Relaxed structures: CaPo

In CaPo, a fraction x of the Po atoms was replaced by Te. Every composition used one cell of 8 atoms with 4 of these sites, and the atoms and the lattice relaxed.

CaPo (Fm-3m), relaxed in r2SCAN (our DFT code):
{"group": "Fm-3m", "cell": {"a": 6.539}, "sites": [["Ca", "4a", 0, 0, 0], ["Po", "4b", 0, 0, 0.5]]}

CaPo (Fm-3m), relaxed in PBEsol+SOC (VASP):
{"group": "Fm-3m", "cell": {"a": 6.468}, "sites": [["Ca", "4a", 0, 0, 0], ["Po", "4b", 0, 0, 0.5]]}

CaPo (Fm-3m), relaxed in revTPSS (VASP):
{"group": "Fm-3m", "cell": {"a": 6.529}, "sites": [["Ca", "4a", 0, 0, 0], ["Po", "4b", 0, 0, 0.5]]}

CaPo (Fm-3m), relaxed in LDA (CP2K):
{"group": "Fm-3m", "cell": {"a": 6.38}, "sites": [["Ca", "4a", 0, 0, 0], ["Po", "4b", 0, 0, 0.5]]}

Ca4Po3Te (Pm-3m), relaxed in r2SCAN (our DFT code):
{"group": "Pm-3m", "cell": {"a": 6.5}, "sites": [["Ca", "1a", 0, 0, 0], ["Ca", "3c", 0, 0.5, 0.5], ["Po", "3d", 0, 0, 0.5], ["Te", "1b", 0.5, 0.5, 0.5]]}

Ca4Po3Te (Pm-3m), relaxed in revTPSS (VASP):
{"group": "Pm-3m", "cell": {"a": 6.492}, "sites": [["Ca", "1a", 0, 0, 0], ["Ca", "3c", 0, 0.5, 0.5], ["Po", "3d", 0, 0, 0.5], ["Te", "1b", 0.5, 0.5, 0.5]]}

Ca4Po3Te (Pm-3m), relaxed in LDA (CP2K):
{"group": "Pm-3m", "cell": {"a": 6.343}, "sites": [["Ca", "1a", 0, 0, 0], ["Ca", "3c", 0, 0.5, 0.5], ["Po", "3d", 0, 0, 0.5], ["Te", "1b", 0.5, 0.5, 0.5]]}

Ca2PoTe (P4/mmm), relaxed in r2SCAN (our DFT code):
{"group": "P4/mmm", "cell": {"a": 4.568, "c": 6.46}, "sites": [["Ca", "1a", 0, 0, 0], ["Ca", "1d", 0.5, 0.5, 0.5], ["Po", "1b", 0, 0, 0.5], ["Te", "1c", 0.5, 0.5, 0]]}

Ca2PoTe (P4/mmm), relaxed in PBEsol+SOC (VASP):
{"group": "P4/mmm", "cell": {"a": 4.512, "c": 6.382}, "sites": [["Ca", "1a", 0, 0, 0], ["Ca", "1d", 0.5, 0.5, 0.5], ["Po", "1b", 0, 0, 0.5], ["Te", "1c", 0.5, 0.5, 0]]}

Ca2PoTe (P4/mmm), relaxed in revTPSS (VASP):
{"group": "P4/mmm", "cell": {"a": 4.564, "c": 6.455}, "sites": [["Ca", "1a", 0, 0, 0], ["Ca", "1d", 0.5, 0.5, 0.5], ["Po", "1b", 0, 0, 0.5], ["Te", "1c", 0.5, 0.5, 0]]}

Ca2PoTe (P4/mmm), relaxed in LDA (CP2K):
{"group": "P4/mmm", "cell": {"a": 4.459, "c": 6.306}, "sites": [["Ca", "1a", 0, 0, 0], ["Ca", "1d", 0.5, 0.5, 0.5], ["Po", "1b", 0, 0, 0.5], ["Te", "1c", 0.5, 0.5, 0]]}

Ca4PoTe3 (Pm-3m), relaxed in r2SCAN (our DFT code):
{"group": "Pm-3m", "cell": {"a": 6.42}, "sites": [["Ca", "1a", 0, 0, 0], ["Ca", "3c", 0, 0.5, 0.5], ["Po", "1b", 0.5, 0.5, 0.5], ["Te", "3d", 0, 0, 0.5]]}

Ca4PoTe3 (Pm-3m), relaxed in revTPSS (VASP):
{"group": "Pm-3m", "cell": {"a": 6.417}, "sites": [["Ca", "1a", 0, 0, 0], ["Ca", "3c", 0, 0.5, 0.5], ["Po", "1b", 0.5, 0.5, 0.5], ["Te", "3d", 0, 0, 0.5]]}

Ca4PoTe3 (Pm-3m), relaxed in LDA (CP2K):
{"group": "Pm-3m", "cell": {"a": 6.268}, "sites": [["Ca", "1a", 0, 0, 0], ["Ca", "3c", 0, 0.5, 0.5], ["Po", "1b", 0.5, 0.5, 0.5], ["Te", "3d", 0, 0, 0.5]]}

CaTe (Fm-3m), relaxed in PBEsol+SOC (VASP):
{"group": "Fm-3m", "cell": {"a": 6.297}, "sites": [["Ca", "4a", 0, 0, 0], ["Te", "4b", 0, 0, 0.5]]}

CaTe (Fm-3m), relaxed in revTPSS (VASP):
{"group": "Fm-3m", "cell": {"a": 6.379}, "sites": [["Ca", "4a", 0, 0, 0], ["Te", "4b", 0, 0, 0.5]]}
